Relaxed structures: Al3BP3Sb

In Al3BP3Sb, every Al atom was replaced by Ga or In. Each began in the structure of Al3BP3Sb, and the atoms and the lattice relaxed within its symmetry.

Ga3BP3Sb (Amm2), relaxed in PBEsol:
{"group": "Amm2", "cell": {"a": 3.806, "b": 7.577, "c": 10.836}, "sites": [["B", "2a", 0, 0, 0.4858], ["Ga", "2a", 0, 0, 0.9986], ["Ga", "4e", 0.5, 0.2344, 0.2577], ["P", "2b", 0.5, 0, 0.1223], ["P", "4d", 0, 0.2232, 0.3851], ["Sb", "2b", 0.5, 0, 0.6075]]}

In3BP3Sb (Amm2), relaxed in PBEsol:
{"group": "Amm2", "cell": {"a": 4.037, "b": 8.007, "c": 11.553}, "sites": [["B", "2a", 0, 0, 0.4857], ["In", "2a", 0, 0, 0.9965], ["In", "4e", 0.5, 0.2367, 0.2582], ["P", "2b", 0.5, 0, 0.1206], ["P", "4d", 0, 0.2113, 0.391], ["Sb", "2b", 0.5, 0, 0.5988]]}

Ga3BP3Sb (Amm2), held on the lattice of Al3BP3Sb, relaxed in r2SCAN:
{"group": "Amm2", "cell": {"a": 3.83, "b": 7.654, "c": 10.956}, "sites": [["B", "2a", 0, 0, 0.4853], ["Ga", "2a", 0, 0, 0.9996], ["Ga", "4e", 0.5, 0.2343, 0.2574], ["P", "2b", 0.5, 0, 0.1231], ["P", "4d", 0, 0.2239, 0.3847], ["Sb", "2b", 0.5, 0, 0.608]]}

Ga3BP3Sb (Amm2), held on the lattice of Al3BP3Sb, relaxed in PBEsol:
{"group": "Amm2", "cell": {"a": 3.817, "b": 7.629, "c": 10.923}, "sites": [["B", "2a", 0, 0, 0.4854], ["Ga", "2a", 0, 0, 0.999], ["Ga", "4e", 0.5, 0.2343, 0.2575], ["P", "2b", 0.5, 0, 0.1228], ["P", "4d", 0, 0.2231, 0.3852], ["Sb", "2b", 0.5, 0, 0.6074]]}
